Relaxed structures: In3AlN4

In In3AlN4, one In atom in 12 (site 1 of 3) was replaced by Ti, Ge or Pb. All runs used one cell of 32 atoms, in which the atoms and the lattice relaxed.

Ti substituting for In (site 1 of 3) in In3AlN4 (P3m1), 1 in 12, relaxed in PBEsol (VASP):
{"group": "P3m1", "cell": {"a": 6.828, "c": 11.155}, "sites": [["Al", "1b", "1/3", "2/3", 0.5041], ["Al", "3d", 0.337, 0.1685, 0.5001], ["In", "1a", 0, 0, 0.7399], ["In", "1b", "1/3", "2/3", 0.998], ["In", "3d", 0.0034, 0.5017, 0.263], ["In", "3d", 0.3316, 0.1658, 0.0033], ["In", "3d", 0.5009, 0.0018, 0.7392], ["N", "1a", 0, 0, 0.4414], ["N", "1a", 0, 0, 0.9323], ["N", "1b", "1/3", "2/3", 0.1907], ["N", "1b", "1/3", "2/3", 0.6709], ["N", "3d", 0.3059, 0.1529, 0.203], ["N", "3d", 0.3313, 0.1656, 0.6671], ["N", "3d", 0.5001, 0.0003, 0.457], ["N", "3d", 0.5015, 0.003, 0.9331], ["Ti", "1a", 0, 0, 0.2646]]}

Ge substituting for In (site 1 of 3) in In3AlN4 (P3m1), 1 in 12, relaxed in PBEsol (VASP):
{"group": "P3m1", "cell": {"a": 6.818, "c": 11.131}, "sites": [["Al", "1b", "1/3", "2/3", 0.5042], ["Al", "3d", 0.3376, 0.1688, 0.4994], ["Ge", "1a", 0, 0, 0.2642], ["In", "1a", 0, 0, 0.7397], ["In", "1b", "1/3", "2/3", 0.9989], ["In", "3d", 0.0014, 0.5007, 0.2626], ["In", "3d", 0.3301, 0.165, 0.0044], ["In", "3d", 0.501, 0.002, 0.7394], ["N", "1a", 0, 0, 0.4387], ["N", "1a", 0, 0, 0.9313], ["N", "1b", "1/3", "2/3", 0.1918], ["N", "1b", "1/3", "2/3", 0.6716], ["N", "3d", 0.0004, 0.5002, 0.4572], ["N", "3d", 0.3007, 0.1503, 0.2032], ["N", "3d", 0.3312, 0.1656, 0.6667], ["N", "3d", 0.5017, 0.0034, 0.9337]]}

Pb substituting for In (site 1 of 3) in In3AlN4 (P3m1), 1 in 12, relaxed in PBEsol (VASP):
{"group": "P3m1", "cell": {"a": 6.873, "c": 11.278}, "sites": [["Al", "1b", "1/3", "2/3", 0.5044], ["Al", "3d", 0.3368, 0.1684, 0.5063], ["In", "1a", 0, 0, 0.7386], ["In", "1b", "1/3", "2/3", 0.002], ["In", "3d", 0.0009, 0.5004, 0.2642], ["In", "3d", 0.0014, 0.5007, 0.74], ["In", "3d", 0.3346, 0.1673, 0.997], ["N", "1a", 0, 0, 0.4647], ["N", "1a", 0, 0, 0.9304], ["N", "1b", "1/3", "2/3", 0.1942], ["N", "1b", "1/3", "2/3", 0.6698], ["N", "3d", 0.0023, 0.5012, 0.9307], ["N", "3d", 0.3347, 0.1673, 0.6717], ["N", "3d", 0.342, 0.171, 0.1895], ["N", "3d", 0.5004, 0.0007, 0.4586], ["Pb", "1a", 0, 0, 0.262]]}
